Relaxed structures: Ti2PdZn

Biaxial strain was applied to Ti2PdZn in the (001) plane. Positive strain is tensile. The atoms and the rest of the lattice relaxed, so that the only stress is the imposed one.

Ti2PdZn (P4/mmm), -1% biaxial strain in the (001) plane, relaxed in PBEsol:
{"group": "P4/mmm", "cell": {"a": 3.157, "c": 6.038}, "sites": [["Pd", "1d", 0.5, 0.5, 0.5], ["Ti", "2g", 0, 0, 0.2474], ["Zn", "1c", 0.5, 0.5, 0]]}

Ti2PdZn (P4/mmm), -2% biaxial strain in the (001) plane, relaxed in PBEsol:
{"group": "P4/mmm", "cell": {"a": 3.125, "c": 6.139}, "sites": [["Pd", "1d", 0.5, 0.5, 0.5], ["Ti", "2g", 0, 0, 0.2478], ["Zn", "1c", 0.5, 0.5, 0]]}

Ti2PdZn (P4/mmm), -3% biaxial strain in the (001) plane, relaxed in PBEsol:
{"group": "P4/mmm", "cell": {"a": 3.094, "c": 6.248}, "sites": [["Pd", "1d", 0.5, 0.5, 0.5], ["Ti", "2g", 0, 0, 0.248], ["Zn", "1c", 0.5, 0.5, 0]]}

Ti2PdZn (P4/mmm), -3% biaxial strain in the (001) plane, other dimensions held, relaxed in PBEsol:
{"group": "P4/mmm", "cell": {"a": 3.094, "c": 5.943}, "sites": [["Pd", "1d", 0.5, 0.5, 0.5], ["Ti", "2g", 0, 0, 0.2459], ["Zn", "1c", 0.5, 0.5, 0]]}
